W2SeTe3 (P-6m2)

This crystal was modelled from Mo2SeTe3 (P3m1) by replacing Mo by W, then rearranging the Se and Te atoms into a pattern of space group P3m1.

PBE+D3(BJ): plane-wave DFT (VASP), gave the structure
HSEsol: hybrid DFT (our DFT code), at the PBE+D3(BJ) geometry
PET-OMat-S+D3(BJ): machine-learned potential, relaxed for itself

Computing times, on virtual CPUs of a shared Intel Xeon (Granite Rapids) server
Method | k-points | One run
PBE+D3(BJ) (VASP) | 8×8×1 | not given
r2SCAN+rVV10 (our DFT code) | 8×8×1 | 87 s on 1 CPU
HSEsol (our DFT code) | 4×4×1 | 3.7 min on 1 CPU
PET-OMat-S+D3(BJ) | n/a | under 1 s on 1 CPU
One run is the wall time to compute the 12-atom cell from scratch, at fixed geometry with those k-points, plus any analysis of its bands, orbitals and charges, which differs between methods.

Spin-orbit coupling is left out of the properties listed below, though the crystal holds Te and W.

Band gap (eV): PBE+D3(BJ) gives 0.44, HSEsol gives 0.62
Formation energy (eV/atom): PBE+D3(BJ) gives −0.169, PET-OMat-S+D3(BJ) gives −0.179
Volume per atom (Å³): PBE+D3(BJ) gives 23.09, PET-OMat-S+D3(BJ) gives 23.21
Bulk modulus (GPa): PET-OMat-S+D3(BJ) gives 50
Harmonic-mean electron mass (m_e): PBE+D3(BJ) gives 0.448
Harmonic-mean hole mass (m_e): PBE+D3(BJ) gives 0.56

In PBE+D3(BJ) the gap is direct in this ordered cell; the valence edge is mainly W d; the conduction edge is mainly W d.

At 0 K, PBE+D3(BJ) in our DFT code finds no imaginary vibration at the zone centre.

Hexagonal, P-6m2 (No. 187), with a = 3.441 Å, c = 27.024 Å
Se 2g (0, 0, 0.0603)
Te 2g (0, 0, 0.4315), 2i (2/3, 1/3, 0.3126), 2i (2/3, 1/3, 0.1756)
W 2g (0, 0, 0.2441), 1e (2/3, 1/3, 0), 1f (2/3, 1/3, 1/2)